Relaxed structures: Fe3Ge

The amount of Bi in Fe3Ge was varied, by putting it in place of one Fe atom in cells of 32, 16 and 8 atoms. In each cell the atoms and the lattice relaxed.

Fe3Ge (Pm-3m), spin-polarized, relaxed in optB88-vdW (VASP):
{"group": "Pm-3m", "cell": {"a": 3.638}, "sites": [["Fe", "3c", 0, 0.5, 0.5], ["Ge", "1a", 0, 0, 0]]}

Fe3Ge (Pm-3m), spin-polarized, relaxed in SCAN (VASP):
{"group": "Pm-3m", "cell": {"a": 3.644}, "sites": [["Fe", "3c", 0, 0.5, 0.5], ["Ge", "1a", 0, 0, 0]]}

Fe3Ge (Pm-3m), spin-polarized, relaxed in HSEsol (our DFT code):
{"group": "Pm-3m", "cell": {"a": 3.66}, "sites": [["Fe", "3c", 0, 0.5, 0.5], ["Ge", "1a", 0, 0, 0]]}

Fe3Ge (Pm-3m), spin-polarized, relaxed in HSE06 (our DFT code):
{"group": "Pm-3m", "cell": {"a": 3.712}, "sites": [["Fe", "3c", 0, 0.5, 0.5], ["Ge", "1a", 0, 0, 0]]}

Bi substituting for Fe in Fe3Ge (Pm-3m), 4.17% Bi, spin-polarized, relaxed in r2SCAN (our DFT code):
{"group": "P4/mmm", "cell": {"a": 7.495, "c": 7.364}, "sites": [["Bi", "1a", 0, 0, 0], ["Fe", "1b", 0, 0, 0.5], ["Fe", "1c", 0.5, 0.5, 0], ["Fe", "1d", 0.5, 0.5, 0.5], ["Fe", "2e", 0, 0.5, 0.5], ["Fe", "2f", 0, 0.5, 0], ["Fe", "8s", 0, 0.2666, 0.2562], ["Fe", "8t", 0.2548, 0.5, 0.2547], ["Ge", "4j", 0.2681, 0.2681, 0], ["Ge", "4k", 0.2507, 0.2507, 0.5]]}

Bi substituting for Fe in Fe3Ge (Pm-3m), 4.17% Bi, spin-polarized, relaxed in PBEsol (our DFT code):
{"group": "P4/mmm", "cell": {"a": 7.338, "c": 7.066}, "sites": [["Bi", "1a", 0, 0, 0], ["Fe", "1b", 0, 0, 0.5], ["Fe", "1c", 0.5, 0.5, 0], ["Fe", "1d", 0.5, 0.5, 0.5], ["Fe", "2e", 0, 0.5, 0.5], ["Fe", "2f", 0, 0.5, 0], ["Fe", "8s", 0, 0.2636, 0.2542], ["Fe", "8t", 0.2518, 0.5, 0.2589], ["Ge", "4j", 0.272, 0.272, 0], ["Ge", "4k", 0.248, 0.248, 0.5]]}

Bi substituting for Fe in Fe3Ge (Pm-3m), 4.17% Bi, spin-polarized, relaxed in HSEsol (our DFT code):
{"group": "P4/mmm", "cell": {"a": 7.456, "c": 7.462}, "sites": [["Bi", "1a", 0, 0, 0], ["Fe", "1b", 0, 0, 0.5], ["Fe", "1c", 0.5, 0.5, 0], ["Fe", "1d", 0.5, 0.5, 0.5], ["Fe", "2e", 0, 0.5, 0.5], ["Fe", "2f", 0, 0.5, 0], ["Fe", "8s", 0, 0.263, 0.2556], ["Fe", "8t", 0.2534, 0.5, 0.2518], ["Ge", "4j", 0.2675, 0.2675, 0], ["Ge", "4k", 0.2506, 0.2506, 0.5]]}

Bi substituting for Fe in Fe3Ge (Pm-3m), 4.17% Bi, spin-polarized, relaxed in HSE06 (our DFT code):
{"group": "P4/mmm", "cell": {"a": 7.556, "c": 7.566}, "sites": [["Bi", "1a", 0, 0, 0], ["Fe", "1b", 0, 0, 0.5], ["Fe", "1c", 0.5, 0.5, 0], ["Fe", "1d", 0.5, 0.5, 0.5], ["Fe", "2e", 0, 0.5, 0.5], ["Fe", "2f", 0, 0.5, 0], ["Fe", "8s", 0, 0.2621, 0.2568], ["Fe", "8t", 0.2533, 0.5, 0.2508], ["Ge", "4j", 0.2669, 0.2669, 0], ["Ge", "4k", 0.251, 0.251, 0.5]]}

Bi substituting for Fe in Fe3Ge (Pm-3m), 8.33% Bi, spin-polarized, relaxed in r2SCAN (our DFT code):
{"group": "I4/mmm", "cell": {"a": 7.599, "c": 7.521}, "sites": [["Bi", "2a", 0, 0, 0], ["Fe", "2b", 0, 0, 0.5], ["Fe", "4c", 0, 0.5, 0], ["Fe", "16n", 0, 0.2629, 0.2507], ["Ge", "8h", 0.2308, 0.2308, 0.5]]}

Bi substituting for Fe in Fe3Ge (Pm-3m), 8.33% Bi, spin-polarized, relaxed in PBEsol (our DFT code):
{"group": "I4/mmm", "cell": {"a": 7.483, "c": 7.16}, "sites": [["Bi", "2a", 0, 0, 0], ["Fe", "2b", 0, 0, 0.5], ["Fe", "4c", 0, 0.5, 0], ["Fe", "16n", 0, 0.2653, 0.2481], ["Ge", "8h", 0.2283, 0.2283, 0.5]]}

Bi substituting for Fe in Fe3Ge (Pm-3m), 8.33% Bi, spin-polarized, relaxed in HSEsol (our DFT code):
{"group": "I4/mmm", "cell": {"a": 7.611, "c": 7.522}, "sites": [["Bi", "2a", 0, 0, 0], ["Fe", "2b", 0, 0, 0.5], ["Fe", "4c", 0, 0.5, 0], ["Fe", "16n", 0, 0.2611, 0.253], ["Ge", "8h", 0.2332, 0.2332, 0.5]]}

Bi substituting for Fe in Fe3Ge (Pm-3m), 8.33% Bi, spin-polarized, relaxed in HSE06 (our DFT code):
{"group": "I4/mmm", "cell": {"a": 7.69, "c": 7.654}, "sites": [["Bi", "2a", 0, 0, 0], ["Fe", "2b", 0, 0, 0.5], ["Fe", "4c", 0, 0.5, 0], ["Fe", "16n", 0, 0.2605, 0.255], ["Ge", "8h", 0.2337, 0.2337, 0.5]]}

Bi substituting for Fe in Fe3Ge (Pm-3m), 16.7% Bi, spin-polarized, relaxed in r2SCAN (our DFT code):
{"group": "I4/mmm", "cell": {"a": 6.479, "c": 5.535}, "sites": [["Bi", "2b", 0, 0, 0.5], ["Fe", "2a", 0, 0, 0], ["Fe", "8f", 0.25, 0.25, 0.25], ["Ge", "4c", 0, 0.5, 0]]}

Bi substituting for Fe in Fe3Ge (Pm-3m), 16.7% Bi, spin-polarized, relaxed in PBEsol (our DFT code):
{"group": "I4/mmm", "cell": {"a": 5.93, "c": 5.764}, "sites": [["Bi", "2b", 0, 0, 0.5], ["Fe", "2a", 0, 0, 0], ["Fe", "8f", 0.25, 0.25, 0.25], ["Ge", "4c", 0, 0.5, 0]]}

Bi substituting for Fe in Fe3Ge (Pm-3m), 16.7% Bi, spin-polarized, relaxed in optB88-vdW (VASP) (doubtful):
{"group": "I4/mmm", "cell": {"a": 6.136, "c": 5.736}, "sites": [["Bi", "2b", 0, 0, 0.5], ["Fe", "2a", 0, 0, 0], ["Fe", "8f", 0.25, 0.25, 0.25], ["Ge", "4c", 0, 0.5, 0]]}

Bi substituting for Fe in Fe3Ge (Pm-3m), 16.7% Bi, spin-polarized, relaxed in SCAN (VASP):
{"group": "I4/mmm", "cell": {"a": 6.43, "c": 5.523}, "sites": [["Bi", "2b", 0, 0, 0.5], ["Fe", "2a", 0, 0, 0], ["Fe", "8f", 0.25, 0.25, 0.25], ["Ge", "4c", 0, 0.5, 0]]}

Bi substituting for Fe in Fe3Ge (Pm-3m), 16.7% Bi, spin-polarized, relaxed in HSEsol (our DFT code):
{"group": "I4/mmm", "cell": {"a": 6.631, "c": 5.487}, "sites": [["Bi", "2b", 0, 0, 0.5], ["Fe", "2a", 0, 0, 0], ["Fe", "8f", 0.25, 0.25, 0.25], ["Ge", "4c", 0, 0.5, 0]]}

Bi substituting for Fe in Fe3Ge (Pm-3m), 16.7% Bi, spin-polarized, relaxed in HSE06 (our DFT code):
{"group": "I4/mmm", "cell": {"a": 6.74, "c": 5.57}, "sites": [["Bi", "2b", 0, 0, 0.5], ["Fe", "2a", 0, 0, 0], ["Fe", "8f", 0.25, 0.25, 0.25], ["Ge", "4c", 0, 0.5, 0]]}
